Relaxed structures from a DFT study of Zn on C's site in SiC (F-43m); Zn relaxed off the site, like an interstitial beside a vacancy

They can include metastable forms, forms that only their symmetry keeps from distorting, and reference structures, such as a clean host or a free molecule. Many lattices were held, and may come from another functional.

A supercell with the defect (31 C, 32 Si and 1 Zn atoms, charge +4), relaxed in r2SCAN:
64
Lattice="0 8.7081 0 -8.7081 0 0 0 0 8.7081" pbc="T T T"
C -3.258 1.083 1.083
C -5.447 3.262 1.094
C -1.128 3.295 1.063
C -3.268 5.441 1.08
C -7.626 5.451 1.083
C -5.414 7.581 1.063
C -1.08 7.628 1.109
Zn -6.863 1.846 1.846
Si -4.269 2.178 2.178
Si -6.531 4.44 2.178
Si -2.207 4.389 2.188
Si -4.32 6.502 2.188
Si -0.01 6.512 2.178
Si -2.197 8.699 2.178
Si -0.303 2.351 2.351
Si -6.358 8.406 2.351
C -5.447 1.094 3.261
C -1.128 1.063 3.295
C -7.615 3.262 3.261
C -3.262 3.274 3.274
C -5.435 5.447 3.274
C -1.096 5.443 3.263
C -7.646 7.581 3.295
C -3.266 7.612 3.263
Si -6.531 2.178 4.44
Si -2.207 2.188 4.389
Si -4.346 4.363 4.363
Si -0.042 4.38 4.38
Si -6.521 6.502 4.389
Si -2.179 6.53 4.364
Si -4.328 8.667 4.38
Si -0.004 8.705 4.375
C -3.268 1.08 5.441
C -5.435 3.274 5.447
C -1.096 3.263 5.443
C -7.629 5.441 5.441
C -3.264 5.445 5.445
C -5.446 7.612 5.443
C -1.088 7.621 5.445
C -7.626 1.083 5.451
Si -4.32 2.188 6.502
Si -0.01 2.178 6.512
Si -6.521 4.389 6.502
Si -2.179 4.364 6.53
Si -4.345 6.53 6.53
Si -0.02 6.523 6.523
Si -6.531 8.699 6.512
Si -2.186 8.689 6.523
C -5.414 1.063 7.581
C -1.08 1.109 7.628
C -7.646 3.295 7.581
C -3.266 3.263 7.612
C -5.446 5.443 7.612
C -1.088 5.445 7.621
C -7.6 7.628 7.628
C -3.264 7.621 7.621
Si -6.358 2.351 8.406
Si -0.128 8.581 8.581
Si -2.197 2.178 8.699
Si -4.328 4.38 8.667
Si -0.004 4.375 8.705
Si -6.531 6.512 8.699
Si -2.186 6.523 8.689
Si -4.334 8.705 8.705

A supercell with the defect (107 C, 108 Si and 1 Zn atoms, charge +4), relaxed in r2SCAN:
216
Lattice="0 13.0622 0 -13.0622 0 0 0 0 13.0622" pbc="T T T"
C -7.605 1.081 1.081
C -3.272 1.089 1.089
C -9.803 3.259 1.092
C -5.443 3.267 1.086
C -1.133 3.301 1.065
C -7.621 5.441 1.09
C -11.981 5.457 1.081
C -3.282 5.458 1.08
C -9.795 7.619 1.086
C -5.443 7.619 1.085
C -1.093 7.621 1.087
C -11.973 9.79 1.089
C -7.605 9.78 1.08
C -3.265 9.797 1.092
C -9.761 11.929 1.065
C -5.441 11.969 1.087
C -1.078 11.984 1.112
Zn -11.229 1.833 1.832
Si -8.611 2.177 2.177
Si -4.365 2.179 2.179
Si -6.518 4.363 2.175
Si -2.233 4.404 2.192
Si -10.885 4.451 2.177
Si -8.7 6.544 2.175
Si -4.364 6.542 2.18
Si -0.011 6.55 2.179
Si -10.883 8.697 2.179
Si -6.52 8.698 2.18
Si -2.184 8.703 2.179
Si -8.658 10.829 2.192
Si -0.007 10.845 2.18
Si -4.359 10.878 2.179
Si -6.512 13.051 2.179
Si -2.217 13.055 2.18
Si -0.312 2.361 2.36
Si -10.701 12.75 2.361
C -9.8 1.092 3.262
C -5.443 1.086 3.267
C -1.133 1.065 3.301
C -11.97 3.262 3.262
C -7.611 3.272 3.272
C -3.275 3.269 3.27
C -5.445 5.445 3.265
C -1.096 5.448 3.265
C -9.79 5.451 3.272
C -11.976 7.619 3.267
C -7.617 7.617 3.265
C -3.27 7.62 3.266
C -9.793 9.787 3.27
C -5.442 9.792 3.266
C -1.094 9.791 3.268
C -11.997 11.929 3.301
C -7.614 11.966 3.265
C -3.271 11.968 3.268
Si -6.518 2.176 4.362
Si -2.233 2.191 4.404
Si -8.7 4.362 4.362
Si -4.366 4.364 4.364
Si -0.044 4.396 4.396
Si -10.886 6.544 4.362
Si -6.529 6.533 4.359
Si -2.192 6.543 4.365
Si -8.698 8.696 4.364
Si -4.355 8.707 4.36
Si -0.007 8.701 4.36
Si -10.872 10.829 4.404
Si -6.519 10.871 4.365
Si -2.184 10.878 4.359
Si -8.666 13.018 4.396
Si -4.361 13.055 4.36
Si -0.008 13.054 4.388
Si -10.885 2.177 4.451
C -7.62 1.091 5.442
C -5.445 3.265 5.445
C -1.097 3.264 5.448
C -11.971 5.442 5.442
C -7.62 5.442 5.442
C -3.27 5.444 5.444
C -9.797 7.617 5.445
C -5.443 7.619 5.443
C -1.093 7.619 5.445
C -7.618 9.792 5.444
C -3.267 9.796 5.444
C -9.798 11.966 5.448
C -5.443 11.969 5.445
C -1.092 11.97 5.446
C -11.981 1.081 5.457
C -3.282 1.08 5.457
C -9.79 3.272 5.451
C -11.982 9.78 5.457
Si -8.7 2.176 6.544
Si -4.363 2.18 6.541
Si -0.011 2.18 6.55
Si -10.886 4.362 6.544
Si -6.529 4.359 6.533
Si -2.192 4.365 6.543
Si -8.703 6.533 6.533
Si -4.358 6.536 6.535
Si -0.011 6.539 6.538
Si -10.883 8.699 6.541
Si -6.527 8.704 6.535
Si -2.183 8.708 6.535
Si -8.697 10.87 6.543
Si -4.354 10.879 6.535
Si -0.006 10.878 6.54
Si -10.883 13.051 6.55
Si -6.524 13.051 6.538
Si -2.184 13.056 6.54
C -9.795 1.086 7.619
C -5.443 1.087 7.619
C -1.093 1.087 7.621
C -11.976 3.267 7.619
C -7.617 3.266 7.617
C -3.27 3.265 7.62
C -9.797 5.446 7.617
C -5.443 5.443 7.619
C -1.093 5.445 7.619
C -11.975 7.619 7.619
C -7.619 7.619 7.619
C -3.267 7.62 7.62
C -9.797 9.792 7.62
C -5.442 9.795 7.62
C -1.091 9.796 7.622
C -11.975 11.969 7.621
C -7.617 11.969 7.619
C -3.266 11.971 7.622
Si -10.883 2.179 8.697
Si -6.521 2.18 8.698
Si -2.184 2.18 8.703
Si -8.698 4.365 8.695
Si -4.355 4.36 8.706
Si -0.007 4.36 8.7
Si -10.882 6.541 8.698
Si -6.527 6.536 8.704
Si -2.183 6.536 8.708
Si -8.702 8.707 8.706
Si -4.355 8.707 8.707
Si -0.007 8.706 8.706
Si -10.882 10.878 8.703
Si -6.527 10.879 8.708
Si -2.183 10.879 8.705
Si -8.702 13.055 8.7
Si -4.356 13.056 8.706
Si -0.004 13.058 8.7
C -11.973 1.089 9.79
C -7.605 1.08 9.78
C -3.265 1.093 9.797
C -9.793 3.27 9.787
C -5.442 3.265 9.792
C -1.094 3.268 9.791
C -7.618 5.444 9.792
C -3.266 5.444 9.796
C -11.982 5.457 9.78
C -9.797 7.62 9.792
C -5.442 7.62 9.795
C -1.091 7.622 9.796
C -11.97 9.797 9.797
C -7.618 9.796 9.796
C -3.265 9.797 9.797
C -9.794 11.968 9.791
C -5.44 11.971 9.796
C -1.087 11.975 9.798
Si -8.657 2.192 10.828
Si -0.007 2.18 10.844
Si -10.87 4.405 10.828
Si -10.882 13.056 10.844
Si -4.359 2.18 10.878
Si -6.519 4.366 10.87
Si -2.183 4.359 10.878
Si -8.696 6.544 10.87
Si -4.354 6.536 10.879
Si -0.005 6.541 10.878
Si -10.882 8.703 10.878
Si -6.526 8.708 10.879
Si -2.183 8.706 10.879
Si -8.703 10.879 10.878
Si -4.357 10.879 10.879
Si -0.015 10.864 10.864
Si -2.198 13.047 10.864
Si -6.522 13.057 10.878
C -9.762 1.066 11.929
C -11.997 3.3 11.929
C -5.441 1.087 11.969
C -1.078 1.113 11.983
C -7.614 3.264 11.966
C -3.271 3.268 11.968
C -9.798 5.448 11.966
C -5.443 5.445 11.969
C -1.092 5.446 11.97
C -11.975 7.622 11.969
C -7.617 7.619 11.969
C -3.266 7.622 11.971
C -9.794 9.791 11.968
C -5.44 9.796 11.971
C -1.087 9.798 11.976
C -11.949 11.984 11.983
C -7.616 11.97 11.97
C -3.264 11.975 11.976
Si -10.698 2.364 12.745
Si -0.133 12.929 12.929
Si -8.665 4.397 13.017
Si -2.198 10.864 13.048
Si -6.512 2.18 13.05
Si -2.217 2.18 13.055
Si -4.361 4.36 13.054
Si -0.007 4.389 13.054
Si -6.524 6.538 13.051
Si -2.183 6.541 13.056
Si -10.882 6.55 13.05
Si -8.702 8.701 13.054
Si -4.355 8.707 13.056
Si -0.004 8.7 13.058
Si -10.882 10.845 13.055
Si -6.521 10.879 13.056
Si -8.673 13.055 13.054
Si -4.362 13.058 13.058

A supercell with the defect (31 C, 32 Si and 1 Zn atoms, charge +4), relaxed in HSE06 with r2SCAN's correction to the forces for the k-mesh:
64
Lattice="0 8.6873 0 -8.6873 0 0 0 0 8.6873" pbc="T T T"
C -3.251 1.078 1.079
C -5.437 3.25 1.087
C -1.128 3.287 1.058
C -7.609 5.436 1.079
C -3.261 5.426 1.075
C -5.4 7.559 1.058
C -1.077 7.61 1.106
Zn -6.853 1.835 1.834
Si -4.26 2.172 2.169
Si -6.516 4.428 2.169
Si -2.203 4.38 2.179
Si -4.307 6.484 2.179
Si -0.01 6.496 2.17
Si -2.191 8.677 2.17
Si -0.315 2.354 2.352
Si -6.333 8.372 2.352
C -5.438 1.086 3.25
C -7.601 3.249 3.25
C -1.129 1.057 3.289
C -3.256 3.263 3.264
C -5.424 5.431 3.264
C -1.096 5.428 3.254
C -7.63 7.558 3.289
C -3.26 7.591 3.254
Si -4.335 4.352 4.349
Si -6.516 2.172 4.424
Si -2.203 2.181 4.378
Si -0.041 4.37 4.367
Si -6.506 6.484 4.378
Si -2.172 6.515 4.351
Si -4.317 8.646 4.367
Si -0.003 8.684 4.363
C -7.609 1.078 5.437
C -3.261 1.073 5.427
C -5.424 3.263 5.432
C -1.096 3.253 5.429
C -7.614 5.426 5.427
C -3.257 5.43 5.431
C -5.434 7.591 5.429
C -1.086 7.601 5.432
Si -4.307 2.182 6.481
Si -0.01 2.173 6.493
Si -6.505 4.381 6.481
Si -2.172 4.354 6.512
Si -4.333 6.515 6.512
Si -0.017 6.51 6.507
Si -6.515 8.677 6.493
Si -2.177 8.67 6.507
C -5.4 1.057 7.56
C -1.077 1.105 7.611
C -7.63 3.288 7.56
C -3.259 3.253 7.592
C -5.434 5.428 7.592
C -1.086 5.431 7.603
C -7.582 7.61 7.611
C -3.256 7.601 7.603
Si -6.33 2.357 8.367
Si -4.316 4.371 8.643
Si -0.119 8.568 8.565
Si -2.191 2.173 8.674
Si -0.003 4.365 8.682
Si -6.514 6.496 8.674
Si -2.177 6.51 8.667
Si -4.322 8.684 8.682

A supercell with the defect (31 C, 32 Si and 1 Zn atoms, charge +4), relaxed in PBEsol with r2SCAN's correction to the forces for the k-mesh:
64
Lattice="0 8.7165 0 -8.7165 0 0 0 0 8.7165" pbc="T T T"
C -3.262 1.082 1.082
C -5.455 3.261 1.094
C -1.132 3.3 1.059
C -3.272 5.444 1.078
C -7.635 5.455 1.082
C -5.417 7.584 1.059
C -1.081 7.635 1.111
Zn -6.876 1.841 1.843
Si -4.274 2.18 2.177
Si -6.537 4.443 2.177
Si -2.209 4.394 2.187
Si -4.323 6.507 2.187
Si -0.01 6.517 2.177
Si -2.199 8.706 2.177
Si -0.311 2.358 2.355
Si -6.359 8.406 2.355
C -5.455 1.094 3.262
C -1.133 1.058 3.3
C -7.623 3.262 3.262
C -3.266 3.275 3.276
C -1.099 5.446 3.265
C -5.441 5.45 3.276
C -7.659 7.584 3.3
C -3.271 7.617 3.265
Si -6.537 2.179 4.439
Si -2.209 2.189 4.391
Si -4.349 4.367 4.364
Si -0.041 4.383 4.38
Si -6.527 6.507 4.391
Si -2.18 6.537 4.366
Si -4.333 8.675 4.38
Si -0.003 8.713 4.378
C -3.272 1.077 5.445
C -1.099 3.264 5.447
C -7.639 5.444 5.445
C -3.268 5.448 5.449
C -5.452 7.617 5.447
C -7.635 1.081 5.455
C -5.441 3.275 5.451
C -1.09 7.627 5.45
Si -4.323 2.19 6.504
Si -0.01 2.18 6.514
Si -6.526 4.394 6.504
Si -2.179 4.369 6.534
Si -4.347 6.537 6.534
Si -0.018 6.532 6.529
Si -6.536 8.706 6.514
Si -2.184 8.698 6.529
C -5.417 1.058 7.585
C -1.082 1.11 7.635
C -7.658 3.299 7.585
C -3.271 3.264 7.617
C -5.452 5.446 7.617
C -1.089 5.45 7.628
C -7.607 7.635 7.635
C -3.267 7.627 7.628
Si -6.358 2.358 8.404
Si -0.115 8.601 8.598
Si -2.199 2.18 8.703
Si -4.333 4.384 8.672
Si -0.003 4.381 8.71
Si -6.536 6.517 8.703
Si -2.184 6.533 8.695
Si -4.335 8.714 8.71
